Relaxed structures: WMoS2Se2

Hydrostatic pressure was applied to WMoS2Se2. The atoms and the lattice relaxed at each pressure.

WMoS2Se2 (R3m), relaxed in PBE+D3(BJ) (VASP):
{"group": "R3m", "cell": {"a": 3.218, "c": 37.144}, "sites": [["Mo", "3a", 0, 0, 0.5035], ["S", "3a", 0, 0, 0.2877], ["S", "3a", 0, 0, 0.878], ["Se", "3a", 0, 0, 0.3754], ["Se", "3a", 0, 0, 0.7908], ["W", "3a", 0, 0, 0.9958]]}

WMoS2Se2 (R3m), at 1 GPa, relaxed in PBE+D3(BJ) (VASP):
{"group": "R3m", "cell": {"a": 3.209, "c": 36.654}, "sites": [["Mo", "3a", 0, 0, 0.4965], ["S", "3a", 0, 0, 0.1215], ["S", "3a", 0, 0, 0.7129], ["Se", "3a", 0, 0, 0.2098], ["Se", "3a", 0, 0, 0.624], ["W", "3a", 0, 0, 0.0042]]}

WMoS2Se2 (R3m), at 2 GPa, relaxed in PBE+D3(BJ) (VASP):
{"group": "R3m", "cell": {"a": 3.201, "c": 36.266}, "sites": [["Mo", "3a", 0, 0, 0.4964], ["S", "3a", 0, 0, 0.121], ["S", "3a", 0, 0, 0.7134], ["Se", "3a", 0, 0, 0.2102], ["Se", "3a", 0, 0, 0.6235], ["W", "3a", 0, 0, 0.0042]]}

WMoS2Se2 (R3m), at 3 GPa, relaxed in PBE+D3(BJ) (VASP):
{"group": "R3m", "cell": {"a": 3.193, "c": 35.946}, "sites": [["Mo", "3a", 0, 0, 0.4964], ["S", "3a", 0, 0, 0.1206], ["S", "3a", 0, 0, 0.7138], ["Se", "3a", 0, 0, 0.2106], ["Se", "3a", 0, 0, 0.6231], ["W", "3a", 0, 0, 0.0042]]}
